Relaxed structures: TiWCP

In TiWCP, one P atom in 8 (next to 6 Ti) was replaced by O, S or As. All runs used one cell of 32 atoms, in which the atoms and the lattice relaxed.

O substituting for P (next to 6 Ti) in TiWCP (P-6m2), 1 in 8, relaxed in PBE (VASP):
{"group": "P-6m2", "cell": {"a": 6.362, "c": 11.275}, "sites": [["C", "2h", "1/3", "2/3", 0.2633], ["C", "6n", 0.3331, 0.1665, 0.2535], ["O", "1b", 0, 0, 0.5], ["P", "1e", "2/3", "1/3", 0], ["P", "3j", 0.1676, 0.3351, 0], ["P", "3k", 0.5013, 0.0025, 0.5], ["Ti", "2i", "2/3", "1/3", 0.3506], ["Ti", "6n", 0.162, 0.3239, 0.3563], ["W", "2g", 0, 0, 0.1537], ["W", "6n", 0.0089, 0.5045, 0.1552]]}

S substituting for P (next to 6 Ti) in TiWCP (P-6m2), 1 in 8, relaxed in PBE (VASP):
{"group": "P-6m2", "cell": {"a": 6.391, "c": 11.372}, "sites": [["C", "2h", "1/3", "2/3", 0.2524], ["C", "6n", 0.3338, 0.1669, 0.252], ["P", "1e", "2/3", "1/3", 0], ["P", "3j", 0.1666, 0.3333, 0], ["P", "3k", 0.0008, 0.5004, 0.5], ["S", "1b", 0, 0, 0.5], ["Ti", "2i", "2/3", "1/3", 0.3508], ["Ti", "6n", 0.1671, 0.3341, 0.3498], ["W", "2g", 0, 0, 0.1524], ["W", "6n", 0.0003, 0.5002, 0.1524]]}

As substituting for P (next to 6 Ti) in TiWCP (P-6m2), 1 in 8, relaxed in PBE (VASP):
{"group": "P-6m2", "cell": {"a": 6.39, "c": 11.446}, "sites": [["As", "1b", 0, 0, 0.5], ["C", "2h", "1/3", "2/3", 0.2488], ["C", "6n", 0.3338, 0.1669, 0.2511], ["P", "1e", "2/3", "1/3", 0], ["P", "3j", 0.1664, 0.3328, 0], ["P", "3k", 0.0016, 0.5008, 0.5], ["Ti", "2i", "2/3", "1/3", 0.3503], ["Ti", "6n", 0.1688, 0.3377, 0.3474], ["W", "2g", 0, 0, 0.151], ["W", "6n", 0.5011, 0.0022, 0.1503]]}
